Relaxed structures: ScGe2SbTe5

One point defect at a time was put into ScGe2SbTe5: Sb-on-Sc antisite; Sb vacancy; Te vacancy (next to 3 Sb). The perfect cell has 36 atoms. Its lattice was held, and the atoms relaxed.

A neutral Sb-on-Sc antisite in ScGe2SbTe5 (P3m1), 36-atom cell, relaxed in r2SCAN+rVV10 (VASP):
{"group": "P3m1", "cell": {"a": 8.409, "c": 17.088}, "sites": [["Ge", "1b", "1/3", "2/3", 0.1159], ["Ge", "1c", "2/3", "1/3", 0.9088], ["Ge", "3d", 0.1656, 0.3313, 0.8948], ["Ge", "3d", 0.3362, 0.1681, 0.0948], ["Sb", "1a", 0, 0, 0.3299], ["Sb", "1a", 0, 0, 0.6856], ["Sb", "3d", 0.0008, 0.5004, 0.6803], ["Sc", "3d", 0.0051, 0.5025, 0.3104], ["Te", "1a", 0, 0, 0.0041], ["Te", "1b", "1/3", "2/3", 0.4032], ["Te", "1b", "1/3", "2/3", 0.8041], ["Te", "1c", "2/3", "1/3", 0.2075], ["Te", "1c", "2/3", "1/3", 0.5821], ["Te", "3d", 0.0005, 0.5003, 0.0037], ["Te", "3d", 0.1657, 0.3315, 0.583], ["Te", "3d", 0.1696, 0.3392, 0.2059], ["Te", "3d", 0.3347, 0.1673, 0.8046], ["Te", "3d", 0.349, 0.1745, 0.4088]]}

A neutral Sb-on-Sc antisite in ScGe2SbTe5 (P3m1), 36-atom cell, relaxed in LDA (CP2K):
{"group": "P3m1", "cell": {"a": 8.301, "c": 16.781}, "sites": [["Ge", "1b", "1/3", "2/3", 0.1076], ["Ge", "1c", "2/3", "1/3", 0.9007], ["Ge", "3d", 0.1665, 0.3329, 0.897], ["Ge", "3d", 0.3343, 0.1672, 0.0991], ["Sb", "1a", 0, 0, 0.3278], ["Sb", "1a", 0, 0, 0.6781], ["Sb", "3d", 0.0008, 0.5004, 0.678], ["Sc", "3d", 0.0046, 0.5023, 0.3134], ["Te", "1a", 0, 0, 0.0056], ["Te", "1b", "1/3", "2/3", 0.4069], ["Te", "1b", "1/3", "2/3", 0.8038], ["Te", "1c", "2/3", "1/3", 0.2103], ["Te", "1c", "2/3", "1/3", 0.5771], ["Te", "3d", 0.0015, 0.5008, 0.0052], ["Te", "3d", 0.1667, 0.3333, 0.5768], ["Te", "3d", 0.1705, 0.341, 0.2088], ["Te", "3d", 0.3341, 0.1671, 0.8041], ["Te", "3d", 0.3514, 0.1757, 0.4117]]}

A neutral Sb vacancy in ScGe2SbTe5 (P3m1), 36-atom cell, relaxed in LDA (CP2K):
{"group": "P3m1", "cell": {"a": 8.301, "c": 16.781}, "sites": [["Ge", "1b", "1/3", "2/3", 0.0977], ["Ge", "1c", "2/3", "1/3", 0.8885], ["Ge", "3d", 0.1637, 0.3273, 0.8904], ["Ge", "3d", 0.3355, 0.1677, 0.1002], ["Sb", "3d", 0.0093, 0.5047, 0.6645], ["Sc", "1a", 0, 0, 0.3197], ["Sc", "3d", 0.0032, 0.5016, 0.3212], ["Te", "1a", 0, 0, 0.0102], ["Te", "1b", "1/3", "2/3", 0.4142], ["Te", "1b", "1/3", "2/3", 0.8037], ["Te", "1c", "2/3", "1/3", 0.2218], ["Te", "1c", "2/3", "1/3", 0.5688], ["Te", "3d", 0.1558, 0.3116, 0.578], ["Te", "3d", 0.1666, 0.3332, 0.2207], ["Te", "3d", 0.3309, 0.1654, 0.802], ["Te", "3d", 0.3322, 0.1661, 0.4136], ["Te", "3d", 0.5004, 0.0007, 0.0093]]}

A neutral Te vacancy (next to 3 Sb) in ScGe2SbTe5 (P3m1), 36-atom cell, relaxed in r2SCAN+rVV10 (VASP):
{"group": "P3m1", "cell": {"a": 8.409, "c": 17.088}, "sites": [["Ge", "1a", 0, 0, 0.8979], ["Ge", "1c", "2/3", "1/3", 0.0998], ["Ge", "3d", 0.1678, 0.3357, 0.1005], ["Ge", "3d", 0.502, 0.0041, 0.8968], ["Sb", "1b", "1/3", "2/3", 0.6782], ["Sb", "3d", 0.3162, 0.1581, 0.6769], ["Sc", "1b", "1/3", "2/3", 0.3172], ["Sc", "3d", 0.3313, 0.1657, 0.317], ["Te", "1a", 0, 0, 0.2102], ["Te", "1b", "1/3", "2/3", 0.006], ["Te", "1c", "2/3", "1/3", 0.4057], ["Te", "1c", "2/3", "1/3", 0.7978], ["Te", "3d", 0.1667, 0.3334, 0.4074], ["Te", "3d", 0.1672, 0.3343, 0.8063], ["Te", "3d", 0.3342, 0.1671, 0.0059], ["Te", "3d", 0.5002, 0.0005, 0.2094], ["Te", "3d", 0.5026, 0.0051, 0.5836]]}

A neutral Te vacancy (next to 3 Sb) in ScGe2SbTe5 (P3m1), 36-atom cell, relaxed in LDA (CP2K):
{"group": "P3m1", "cell": {"a": 8.301, "c": 16.781}, "sites": [["Ge", "1a", 0, 0, 0.8975], ["Ge", "1c", "2/3", "1/3", 0.1012], ["Ge", "3d", 0.1679, 0.3358, 0.1022], ["Ge", "3d", 0.5026, 0.0053, 0.8961], ["Sb", "1b", "1/3", "2/3", 0.6742], ["Sb", "3d", 0.3141, 0.157, 0.6736], ["Sc", "1b", "1/3", "2/3", 0.3182], ["Sc", "3d", 0.3309, 0.1654, 0.3193], ["Te", "1a", 0, 0, 0.2137], ["Te", "1b", "1/3", "2/3", 0.0069], ["Te", "1c", "2/3", "1/3", 0.4089], ["Te", "1c", "2/3", "1/3", 0.7956], ["Te", "3d", 0.1674, 0.3348, 0.8051], ["Te", "3d", 0.1674, 0.3348, 0.4098], ["Te", "3d", 0.3337, 0.1669, 0.0067], ["Te", "3d", 0.5009, 0.0019, 0.2125], ["Te", "3d", 0.5021, 0.0042, 0.5773]]}
